Relaxed structures: TaW3S3Se5

One point defect at a time was put into TaW3S3Se5: Se vacancy (site 1 of 5); Ta-on-W antisite (next to 1 S and 5 Se); Ta interstitial. The perfect cell has 24 atoms. Its lattice was held, and the atoms relaxed.

TaW3S3Se5 (Cm), relaxed in r2SCAN+rVV10:
{"group": "Cm", "cell": {"a": 26.155, "b": 3.292, "c": 5.701, "beta": 102.23}, "sites": [["S", "2a", 0.064, 0.5, 0.2444], ["S", "2a", 0.185, 0.5, 0.362], ["S", "2a", 0.4356, 0, 0.7602], ["Se", "2a", 0.0588, 0, 0.7297], ["Se", "2a", 0.19, 0, 0.857], ["Se", "2a", 0.3105, 0, 0.6376], ["Se", "2a", 0.312, 0.5, 0.1408], ["Se", "2a", 0.4419, 0.5, 0.2661], ["Ta", "2a", 0.1244, 0.5, 0.973], ["W", "2a", 0.1244, 0, 0.4568], ["W", "2a", 0.3767, 0, 0.0327], ["W", "2a", 0.3768, 0.5, 0.5398]]}

TaW3S3Se5 (Cm), relaxed in rVV10:
{"group": "Cm", "cell": {"a": 26.251, "b": 3.339, "c": 5.784, "beta": 102.25}, "sites": [["S", "2a", 0.0638, 0.5, 0.2408], ["S", "2a", 0.3145, 0, 0.6371], ["S", "2a", 0.4366, 0, 0.7547], ["Se", "2a", 0.0569, 0, 0.7345], ["Se", "2a", 0.1888, 0, 0.8604], ["Se", "2a", 0.1905, 0.5, 0.364], ["Se", "2a", 0.309, 0.5, 0.1413], ["Se", "2a", 0.4423, 0.5, 0.2694], ["Ta", "2a", 0.3757, 0, 0.0263], ["W", "2a", 0.1231, 0, 0.4611], ["W", "2a", 0.1232, 0.5, 0.9685], ["W", "2a", 0.3756, 0.5, 0.542]]}

A neutral Se vacancy (site 1 of 5) in TaW3S3Se5 (Cm), 24-atom cell, relaxed in r2SCAN+rVV10:
23
Lattice="-1.1847 -3.2915 5.5761 1.1847 -3.2915 -5.5761 11.9262 1.6458 5.3652" pbc="T T T"
Se 2.244 -3.291 -3.418
W 3.502 -3.292 -1.199
S 1.805 -4.935 -0.658
S 1.805 -1.648 -0.659
Se 8.197 -3.264 -0.258
S 4.825 -1.646 -0.014
W 9.627 -1.646 1.07
Ta 2.92 -4.942 1.507
Ta 2.919 -1.64 1.508
Se 1.068 -3.291 2.155
Se 7.587 -1.646 2.53
Se 7.634 -4.937 2.579
Se 4.347 -3.291 2.85
Se 4.353 0 2.852
W 9.043 -3.229 3.811
W 9.043 -0.063 3.811
W 2.313 -3.291 4.382
Se 7.012 -3.319 5.318
S 3.641 -1.645 5.562
S 10.107 -3.282 5.99
S 10.107 -0.01 5.99
W 8.454 -1.646 6.591
Se 9.678 -1.646 8.807

A neutral Se vacancy (site 1 of 5) in TaW3S3Se5 (Cm), 24-atom cell, relaxed in rVV10:
23
Lattice="-1.2076 -3.3391 5.6562 1.2077 -3.3391 -5.6562 11.9626 1.6692 5.4009" pbc="T T T"
Se 2.235 -3.338 -3.488
W 3.519 -3.339 -1.235
S 1.799 -5.006 -0.684
S 1.799 -1.671 -0.684
Se 8.217 -3.313 -0.287
S 4.856 -1.669 -0.028
W 9.674 -1.671 1.069
Ta 2.925 -5.012 1.517
Ta 2.923 -1.665 1.517
Se 1.036 -3.339 2.164
Se 7.587 -1.671 2.536
Se 7.647 -5.01 2.589
Se 4.382 -3.338 2.877
Se 4.387 0 2.879
W 9.081 -3.268 3.839
W 9.081 -0.073 3.839
W 2.309 -3.338 4.424
Se 7.01 -3.367 5.369
S 3.65 -1.669 5.628
S 10.155 -3.331 6.053
S 10.154 -0.01 6.053
W 8.481 -1.671 6.662
Se 9.724 -1.671 8.916

A neutral Ta-on-W antisite (next to 1 S and 5 Se) in TaW3S3Se5 (Cm), 24-atom cell, relaxed in r2SCAN+rVV10:
24
Lattice="-1.1847 -3.2915 5.5761 1.1847 -3.2915 -5.5761 11.9262 1.6458 5.3652" pbc="T T T"
Se 2.266 -3.291 -3.444
W 3.504 -3.293 -1.216
S 1.809 -4.938 -0.685
S 1.812 -1.645 -0.685
Se 8.164 -3.292 -0.212
S 4.839 -1.645 -0.043
W 9.63 -1.637 1.031
Ta 2.933 -4.934 1.473
Ta 2.933 -1.649 1.476
Se 1.077 -3.291 2.131
Se 7.606 -4.955 2.559
Se 7.606 -1.628 2.559
Se 4.36 -3.292 2.829
Se 4.356 0.001 2.829
Se 10.872 -1.627 3.252
Ta 9.032 -3.292 3.88
W 9.027 0 3.88
W 2.32 -3.29 4.357
Se 6.953 -3.291 5.37
S 3.655 -1.647 5.535
S 10.124 -3.292 6.048
S 10.104 0 6.024
W 8.445 -1.655 6.607
Se 9.688 -1.665 8.828

A neutral Ta-on-W antisite (next to 1 S and 5 Se) in TaW3S3Se5 (Cm), 24-atom cell, relaxed in rVV10:
24
Lattice="-1.2076 -3.3391 5.6562 1.2077 -3.3391 -5.6562 11.9626 1.6692 5.4009" pbc="T T T"
Se 2.259 -3.339 -3.517
W 3.526 -3.339 -1.255
S 1.81 -5.009 -0.707
S 1.812 -1.669 -0.706
Se 8.175 -3.34 -0.246
S 4.872 -1.669 -0.054
W 9.671 -1.663 1.021
Ta 2.94 -5.006 1.489
Ta 2.94 -1.671 1.491
Se 1.05 -3.339 2.139
Se 7.608 -5.025 2.566
Se 7.608 -1.654 2.566
Se 4.399 -3.339 2.856
Se 4.396 0.001 2.856
Se 10.938 -1.653 3.278
Ta 9.062 -3.34 3.907
W 9.057 -0.001 3.906
W 2.319 -3.338 4.399
Se 6.945 -3.34 5.417
S 3.664 -1.67 5.602
S 10.164 -3.34 6.108
S 10.146 -0.001 6.084
W 8.464 -1.678 6.677
Se 9.73 -1.687 8.934

A neutral Ta interstitial in TaW3S3Se5 (Cm), 24-atom cell, relaxed in r2SCAN+rVV10 (doubtful: the cells may differ in a second way, such as a distortion that only some of them made, so their differences needn't come from the stated change):
25
Lattice="-1.1847 -3.2915 5.5761 1.1847 -3.2915 -5.5761 11.9262 1.6458 5.3652" pbc="T T T"
Se 2.316 -3.288 -4.31
W 3.597 -3.312 -2.084
S 1.874 -4.936 -1.584
S 1.904 -1.646 -1.557
S 4.92 -1.645 -0.908
Se 7.95 -3.319 0.533
Ta 2.983 -4.937 0.557
Ta 2.97 -1.645 0.619
Ta 6.139 -1.645 1.167
Se 1.13 -3.294 1.266
W 9.449 -1.646 1.802
Se 4.442 -3.344 1.957
Se 4.442 0.054 1.956
Se 7.432 -4.938 3.359
Se 7.438 -1.646 3.377
W 2.412 -3.27 3.492
Se 10.687 -1.646 4.023
W 8.872 -3.316 4.642
W 8.871 0.023 4.643
S 3.75 -1.645 4.674
Se 6.767 -3.265 6.109
S 9.919 -3.294 6.804
S 9.919 0.002 6.804
W 8.254 -1.645 7.405
Se 9.533 -1.647 9.606

A neutral Ta interstitial in TaW3S3Se5 (Cm), 24-atom cell, relaxed in rVV10 (doubtful: the cells may differ in a second way, such as a distortion that only some of them made, so their differences needn't come from the stated change):
25
Lattice="-1.2076 -3.3391 5.6562 1.2077 -3.3391 -5.6562 11.9626 1.6692 5.4009" pbc="T T T"
Se 2.295 -3.337 -4.38
W 3.589 -3.367 -2.117
S 1.843 -5.008 -1.612
S 1.88 -1.67 -1.584
S 4.931 -1.669 -0.934
Se 7.978 -3.378 0.493
Ta 2.968 -5.008 0.556
Ta 2.961 -1.669 0.623
Ta 6.161 -1.669 1.164
Se 1.085 -3.34 1.275
W 9.504 -1.671 1.786
Se 4.454 -3.4 1.988
Se 4.455 0.062 1.987
Se 7.457 -5.01 3.365
Se 7.473 -1.671 3.406
W 2.381 -3.31 3.539
Se 10.768 -1.67 4.044
W 8.934 -3.38 4.677
S 3.743 -1.669 4.738
W 8.933 0.039 4.678
Se 6.771 -3.3 6.149
S 9.98 -3.346 6.87
S 9.981 0.007 6.87
W 8.299 -1.669 7.478
Se 9.609 -1.671 9.706
